Relaxed structures: Sr2NiAuN

One point defect at a time was put into Sr2NiAuN: N vacancy; H interstitial. The perfect cell has 30 atoms. Its lattice was held, and the atoms relaxed.

Sr2NiAuN (P4/mmm), relaxed in PBEsol:
{"group": "P4/mmm", "cell": {"a": 5.324, "c": 3.554}, "sites": [["Au", "1c", 0.5, 0.5, 0], ["N", "1b", 0, 0, 0.5], ["Ni", "1a", 0, 0, 0], ["Sr", "2e", 0, 0.5, 0.5]]}

Sr2NiAuN (P4/mmm), relaxed in r2SCAN+SOC:
{"group": "P4/mmm", "cell": {"a": 5.381, "c": 3.577}, "sites": [["Au", "1c", 0.5, 0.5, 0], ["N", "1b", 0, 0, 0.5], ["Ni", "1a", 0, 0, 0], ["Sr", "2e", 0, 0.5, 0.5]]}

A neutral N vacancy in Sr2NiAuN (P4/mmm), 30-atom cell, relaxed in r2SCAN:
{"group": "I4/mmm", "cell": {"a": 7.61, "c": 21.491}, "sites": [["Au", "4d", 0, 0.5, 0.25], ["Au", "8g", 0, 0.5, 0.0825], ["N", "2a", 0, 0, 0], ["N", "4e", 0, 0, 0.1647], ["N", "4e", 0, 0, 0.3307], ["Ni", "4e", 0, 0, 0.0822], ["Ni", "4e", 0, 0, 0.2478], ["Ni", "4e", 0, 0, 0.413], ["Sr", "8h", 0.249, 0.249, 0.5], ["Sr", "16m", 0.2495, 0.2495, 0.3338]]}

A neutral N vacancy in Sr2NiAuN (P4/mmm), 30-atom cell, relaxed in PBEsol:
{"group": "I4/mmm", "cell": {"a": 7.529, "c": 21.324}, "sites": [["Au", "4d", 0, 0.5, 0.25], ["Au", "8g", 0, 0.5, 0.0824], ["N", "2a", 0, 0, 0], ["N", "4e", 0, 0, 0.1653], ["N", "4e", 0, 0, 0.3318], ["Ni", "4e", 0, 0, 0.0826], ["Ni", "4e", 0, 0, 0.2486], ["Ni", "4e", 0, 0, 0.4146], ["Sr", "8h", 0.2492, 0.2492, 0.5], ["Sr", "16m", 0.2496, 0.2496, 0.3338]]}

A neutral N vacancy in Sr2NiAuN (P4/mmm), 30-atom cell, relaxed in r2SCAN+SOC:
{"group": "I4/mmm", "cell": {"a": 7.609, "c": 21.461}, "sites": [["Au", "4d", 0, 0.5, 0.25], ["Au", "8g", 0, 0.5, 0.0826], ["N", "2a", 0, 0, 0], ["N", "4e", 0, 0, 0.1648], ["N", "4e", 0, 0, 0.3309], ["Ni", "4e", 0, 0, 0.0823], ["Ni", "4e", 0, 0, 0.2479], ["Ni", "4e", 0, 0, 0.4133], ["Sr", "8h", 0.2492, 0.2492, 0.5], ["Sr", "16m", 0.2495, 0.2495, 0.3338]]}

A neutral H interstitial in Sr2NiAuN (P4/mmm), 30-atom cell, relaxed in r2SCAN:
{"group": "Imm2", "cell": {"a": 7.61, "b": 21.491, "c": 7.61}, "sites": [["Au", "2a", 0, 0, 0.4985], ["Au", "2b", 0, 0.5, 0.4957], ["Au", "4d", 0, 0.167, 0.4993], ["Au", "4d", 0, 0.333, 0.5], ["H", "2b", 0, 0.5, 0.7661], ["N", "4d", 0, 0.0829, 0], ["N", "4d", 0, 0.2485, 0.0002], ["N", "4d", 0, 0.4146, 0.0041], ["Ni", "2a", 0, 0, 0.0006], ["Ni", "2b", 0, 0.5, 0.9863], ["Ni", "4d", 0, 0.1659, 0.0003], ["Ni", "4d", 0, 0.3318, 0.0001], ["Sr", "8e", 0.248, 0.4172, 0.2487], ["Sr", "8e", 0.2481, 0.4168, 0.75], ["Sr", "8e", 0.2498, 0.2499, 0.7501]]}

A neutral H interstitial in Sr2NiAuN (P4/mmm), 30-atom cell, relaxed in PBEsol:
{"group": "Imm2", "cell": {"a": 7.529, "b": 21.324, "c": 7.529}, "sites": [["Au", "2a", 0, 0, 0.4978], ["Au", "2b", 0, 0.5, 0.4984], ["Au", "4d", 0, 0.1669, 0.4999], ["Au", "4d", 0, 0.3328, 0.4995], ["H", "2a", 0, 0, 0.7629], ["N", "4d", 0, 0.085, 0.0035], ["N", "4d", 0, 0.2511, 0.0003], ["N", "4d", 0, 0.4169, 0.9998], ["Ni", "2a", 0, 0, 0.9877], ["Ni", "2b", 0, 0.5, 0.0005], ["Ni", "4d", 0, 0.1679, 0.0001], ["Ni", "4d", 0, 0.3339, 0.0002], ["Sr", "8e", 0.2485, 0.0829, 0.2489], ["Sr", "8e", 0.2489, 0.0834, 0.7499], ["Sr", "8e", 0.2498, 0.2501, 0.7502]]}

A neutral H interstitial in Sr2NiAuN (P4/mmm), 30-atom cell, relaxed in r2SCAN+SOC:
{"group": "Imm2", "cell": {"a": 7.609, "b": 21.461, "c": 7.609}, "sites": [["Au", "2a", 0, 0, 0.4986], ["Au", "2b", 0, 0.5, 0.4986], ["Au", "4d", 0, 0.1671, 0.4999], ["Au", "4d", 0, 0.333, 0.5002], ["H", "2b", 0, 0.5, 0.7618], ["N", "4d", 0, 0.0829, 0.9998], ["N", "4d", 0, 0.2486, 0.0003], ["N", "4d", 0, 0.4147, 0.0032], ["Ni", "2a", 0, 0, 0.0006], ["Ni", "2b", 0, 0.5, 0.9862], ["Ni", "4d", 0, 0.1659, 0], ["Ni", "4d", 0, 0.3319, 0.0002], ["Sr", "8e", 0.2477, 0.4173, 0.2488], ["Sr", "8e", 0.2486, 0.4166, 0.7501], ["Sr", "8e", 0.2499, 0.2499, 0.7503]]}
